Relaxed structures: Mg2Ge

In Mg2Ge, one Mg atom in 16 was replaced by Zn or In. All runs used one cell of 24 atoms, in which the atoms and the lattice relaxed.

Zn substituting for Mg in Mg2Ge (Fm-3m), 1 in 16, relaxed in PBE (Quantum ESPRESSO):
{"group": "F-43m", "cell": {"a": 12.796}, "sites": [["Ge", "16e", 0.1251, 0.1251, 0.1251], ["Ge", "16e", 0.1261, 0.1261, 0.6261], ["Mg", "4a", 0, 0, 0], ["Mg", "4b", 0, 0, 0.5], ["Mg", "4c", 0.25, 0.25, 0.25], ["Mg", "24f", 0, 0, 0.2496], ["Mg", "24g", 0.0023, 0.25, 0.75], ["Zn", "4d", 0.25, 0.25, 0.75]]}

In substituting for Mg in Mg2Ge (Fm-3m), 1 in 16, relaxed in PBE (Quantum ESPRESSO):
{"group": "F-43m", "cell": {"a": 12.892}, "sites": [["Ge", "16e", 0.123, 0.123, 0.623], ["Ge", "16e", 0.1249, 0.1249, 0.1249], ["In", "4d", 0.25, 0.25, 0.75], ["Mg", "4a", 0, 0, 0], ["Mg", "4b", 0, 0, 0.5], ["Mg", "4c", 0.25, 0.25, 0.25], ["Mg", "24f", 0, 0, 0.249], ["Mg", "24g", 0.0012, 0.25, 0.25]]}
